Relaxed structures: HfZr2N3

In HfZr2N3, every Hf atom was replaced by Ti or V. Each began in the structure of HfZr2N3, and the atoms and the lattice relaxed within its symmetry.

TiZr2N3 (I4/mmm), relaxed in PBEsol (VASP):
{"group": "I4/mmm", "cell": {"a": 3.158, "c": 13.363}, "sites": [["N", "2b", 0, 0, 0.5], ["N", "4e", 0, 0, 0.1635], ["Ti", "2a", 0, 0, 0], ["Zr", "4e", 0, 0, 0.3383]]}

TiZr2N3 (I4/mmm), relaxed in LDA (GPAW):
{"group": "I4/mmm", "cell": {"a": 3.13, "c": 13.241}, "sites": [["N", "2b", 0, 0, 0.5], ["N", "4e", 0, 0, 0.1637], ["Ti", "2a", 0, 0, 0], ["Zr", "4e", 0, 0, 0.3383]]}

VZr2N3 (I4/mmm), spin-polarized, not the ground state, unstable to distortion according to a learned potential, relaxed in PBEsol (VASP):
{"group": "I4/mmm", "cell": {"a": 3.142, "c": 13.318}, "sites": [["N", "2b", 0, 0, 0.5], ["N", "4e", 0, 0, 0.1645], ["V", "2a", 0, 0, 0], ["Zr", "4e", 0, 0, 0.3415]]}

VZr2N3 (I4/mmm), spin-polarized, not the ground state, unstable to distortion according to a learned potential, relaxed in LDA (GPAW) (doubtful):
{"group": "I4/mmm", "cell": {"a": 3.108, "c": 13.179}, "sites": [["N", "2b", 0, 0, 0.5], ["N", "4e", 0, 0, 0.1646], ["V", "2a", 0, 0, 0], ["Zr", "4e", 0, 0, 0.3417]]}

VZr2N3 (I4/mmm), held on the lattice of HfZr2N3, spin-polarized, relaxed in PBEsol (VASP):
{"group": "I4/mmm", "cell": {"a": 3.205, "c": 13.608}, "sites": [["N", "2b", 0, 0, 0.5], ["N", "4e", 0, 0, 0.1642], ["V", "2a", 0, 0, 0], ["Zr", "4e", 0, 0, 0.343]]}

VZr2N3 (I4/mmm), held on the lattice of HfZr2N3, spin-polarized, relaxed in LDA (GPAW):
{"group": "I4/mmm", "cell": {"a": 3.18, "c": 13.498}, "sites": [["N", "2b", 0, 0, 0.5], ["N", "4e", 0, 0, 0.164], ["V", "2a", 0, 0, 0], ["Zr", "4e", 0, 0, 0.3432]]}
